Relaxed structures: GeSb2Te4

In GeSb2Te4, one Sb atom in 8 was replaced by Mg, Si or Sn. All runs used one cell of 28 atoms, in which the atoms and the lattice relaxed.

Mg substituting for Sb in GeSb2Te4 (R-3m), 1 in 8, relaxed in PBEsol:
{"group": "R3m", "cell": {"a": 8.374, "c": 39.728}, "sites": [["Ge", "3a", 0, 0, 0.0018], ["Ge", "9b", 0.1669, 0.3338, 0.3325], ["Mg", "3a", 0, 0, 0.8601], ["Sb", "3a", 0, 0, 0.1403], ["Sb", "9b", 0.1673, 0.3345, 0.1913], ["Sb", "9b", 0.1746, 0.3493, 0.474], ["Te", "3a", 0, 0, 0.2971], ["Te", "3a", 0, 0, 0.4324], ["Te", "3a", 0, 0, 0.5707], ["Te", "3a", 0, 0, 0.7108], ["Te", "9b", 0.0023, 0.5011, 0.5659], ["Te", "9b", 0.1671, 0.3341, 0.761], ["Te", "9b", 0.1676, 0.3352, 0.0438], ["Te", "9b", 0.168, 0.336, 0.6271]]}
